Computed properties of Cs2CuScBr6 (P4/mmm)

This crystal was modelled from Cs2CuBiI6 (P4/mmm; itself made from CsPbI3 by substitution) by replacing I by Br, then replacing Bi by Sc.

We optimised the atoms and lattice with plane-wave PBEsol in VASP, keeping the symmetry. For comparison we relaxed it with the machine-learned potential PET-OMAD-S.

Computing times, on virtual CPUs of a shared server
Method | k-points | One run
PBEsol (VASP) | 6×6×3 | 2.9 min on 2 CPUs
PET-OMAD-S | n/a | under 1 s on 1 CPU
One run is the wall time to compute the 10-atom cell from scratch, at fixed geometry with those k-points, plus any analysis of its bands, orbitals and charges, which differs between methods.

A machine-learned potential finds that this structure, once disturbed, distorts and gains at least 44 meV per atom. The density of states is a broadened average over interpolated bands, and can be 20% or more from the value at the Fermi level itself. The formation energy's elemental references include the Br2 molecule.

Tetragonal, P4/mmm (No. 123), with a = 5.249 Å, c = 11.052 Å
Cu 1a (0, 0, 0)
Br 2f (0, 1/2, 0), 2g (0, 0, 0.2654), 2e (0, 1/2, 1/2)
Cs 2h (1/2, 1/2, 0.2203)
Sc 1b (0, 0, 1/2)

At 0 K, PET-OMAD-S finds it unstable, with imaginary vibration at the zone centre (down to 26i cm⁻¹).

Formation energy (eV/atom): PBEsol gives −1.562, PET-OMAD-S gives −1.549
Volume per atom (Å³): PBEsol gives 30.45, PET-OMAD-S gives 30.55
Bulk modulus (GPa): PET-OMAD-S gives 20
Density of states at E_F (states/eV per atom): PBEsol gives 0.13

It has no band gap in PBEsol, and the states at the Fermi level are mainly Sc d and Cu d.